Crystal record: MgNi2Ga (P4/mmm)

MgNi2Ga was derived from MgPt2Ga (P4/mmm) by replacing Pt by Ni.

How was it computed?
The geometry is from PBEsol (our DFT code, 420 eV cutoff) under symmetry constraints. Values from the machine-learned potential PET-OMat-S follow a separate relaxation.

Computing times, on virtual CPUs of a shared Intel Xeon server
Method | k-points | One run
PBEsol (our DFT code) | 10×10×11 | 91 s on 1 CPU
TM (VASP) | 10×10×11 | not given
r2SCAN (our DFT code) | 10×10×11 | 47 s on 1 CPU
RPA@r2SCAN (VASP) | n/a | not given
PET-OMat-S | n/a | under 1 s on 1 CPU
PBEsol+DMFT (w2dynamics) | 18×16×16 | not given
One run is the wall time to compute the 4-atom cell from scratch, at fixed geometry with those k-points, plus any analysis of its bands, orbitals and charges, which differs between methods. The RPA's time for a cell covers about twenty starts of its program, on the primitive cell and several k-meshes, which count as one run. DMFT's k-points and times are for primitive cells, which can have fewer atoms, and one run covers its bands and all the iterations of its loop.

The properties listed below are for a state with no moment on Ni. The Fermi velocity is from interpolated bands, which at times puts it 10 to 20% too low. The density of states is a broadened average over interpolated bands, and can be 20% or more from the value at the Fermi level itself.

Where are the atoms?
The crystal is tetragonal (P4/mmm). Its primitive cell in JSON:
{"lattice_angstrom": [[3.9148, 0.0, 0.0], [0.0, 3.9148, 0.0], [0.0, 0.0, 3.2639]], "species": ["Mg", "Ga", "Ni", "Ni"], "fractional": [[0.0, 0.0, 0.0], [0.5, 0.5, 0.0], [0.0, 0.5, 0.5], [0.5, 0.0, 0.5]]}

What is known of its stability?
At 0 K, PBEsol finds no imaginary vibration at the zone centre. The RPA's numerical error is about 5 meV per atom in a crystal with a clear gap and 15 in one without, or at times three times that, so it doesn't resolve smaller differences. Its formation energies count from magnetic elements whose own energies can be 0.1 to 0.2 eV per atom off. In RPA@r2SCAN (VASP), at the PBEsol geometry and so with some strain energy, this crystal's formation energy from the elements is −0.303 eV/atom.

What does the calculation predict?
Formation energy (eV/atom): PBEsol gives −0.311, PET-OMat-S gives −0.315
Volume per atom (Å³): PBEsol gives 12.51, PET-OMat-S gives 12.93
Bulk modulus (GPa): PBEsol gives 135, PET-OMat-S gives 123
Density of states at E_F (states/eV per atom): PBEsol gives 0.56
Shear modulus (GPa): PBEsol gives 54, PET-OMat-S gives 45
Debye temperature from elasticity (K): PBEsol gives 397, PET-OMat-S gives 366
Highest phonon at Γ (cm⁻¹): PBEsol gives 352, PET-OMat-S gives 339
Mean Fermi velocity (10⁵ m/s): PBEsol gives 4.6

It has no band gap in PBEsol, and the states at the Fermi level are mainly Ni d. The hybrid HSE06 in our DFT code has no result, as it relaxes the crystal to another structure. Dynamical mean-field theory (PBEsol+DMFT in w2dynamics; U = 8.5 eV and J = 0.93 eV on Ni d) describes the paramagnet at 600 K. Such results depend on U and J. The paramagnet is a Fermi liquid. It has a mass enhancement of 1.3 and no large unscreened d moment.